Relaxed structures: In2Te3

In In2Te3, every In atom was replaced by Al, Sb or Bi. Each began in the structure of In2Te3, and the atoms and the lattice relaxed within its symmetry.

In2Te3 (I41md), relaxed in PBEsol (VASP):
{"group": "I4_1md", "cell": {"a": 8.044, "c": 12.565}, "sites": [["In", "8b", 0, 0.2334, 0.7497], ["Te", "4a", 0, 0, 0.3642], ["Te", "8b", 0, 0.2367, 0.9724]]}

Al2Te3 (I41md), relaxed in PBEsol (VASP):
{"group": "I4_1md", "cell": {"a": 7.67, "c": 11.769}, "sites": [["Al", "8b", 0, 0.2293, 0.7483], ["Te", "4a", 0, 0, 0.3674], ["Te", "8b", 0, 0.241, 0.9722]]}

Sb2Te3 (I41md), unstable to distortion according to a learned potential, relaxed in r2SCAN (VASP) (doubtful: it relaxed to a cell whose proportions differ from the given one's by over 8%):
{"group": "I4_1md", "cell": {"a": 7.413, "c": 14.943}, "sites": [["Sb", "8b", 0, 0.2741, 0.7503], ["Te", "4a", 0, 0, 0.3395], ["Te", "8b", 0, 0.2356, 0.9842]]}

Bi2Te3 (I41md), unstable to distortion according to a learned potential, relaxed in PBEsol (VASP):
{"group": "I4_1md", "cell": {"a": 7.421, "c": 13.093}, "sites": [["Bi", "8b", 0, 0.2804, 0.756], ["Te", "4a", 0, 0, 0.3012], ["Te", "8b", 0, 0.2198, 0.9976]]}

Bi2Te3 (I41md), unstable to distortion according to a learned potential, relaxed in r2SCAN (VASP) (doubtful: it relaxed to a cell whose proportions differ from the given one's by over 8%):
{"group": "I4_1md", "cell": {"a": 7.598, "c": 14.527}, "sites": [["Bi", "8b", 0, 0.2728, 0.7539], ["Te", "4a", 0, 0, 0.3307], ["Te", "8b", 0, 0.2299, 0.985]]}

Sb2Te3 (I41md), held on the lattice of In2Te3, relaxed in PBEsol (VASP):
{"group": "I4_1md", "cell": {"a": 8.045, "c": 12.565}, "sites": [["Sb", "8b", 0, 0.2638, 0.7501], ["Te", "4a", 0, 0, 0.3095], ["Te", "8b", 0, 0.2472, 0.9994]]}

Sb2Te3 (I41md), held on the lattice of In2Te3, relaxed in r2SCAN (VASP):
{"group": "I4_1md", "cell": {"a": 8.165, "c": 12.704}, "sites": [["Sb", "8b", 0, 0.2618, 0.7489], ["Te", "4a", 0, 0, 0.3125], ["Te", "8b", 0, 0.2542, 0.9991]]}
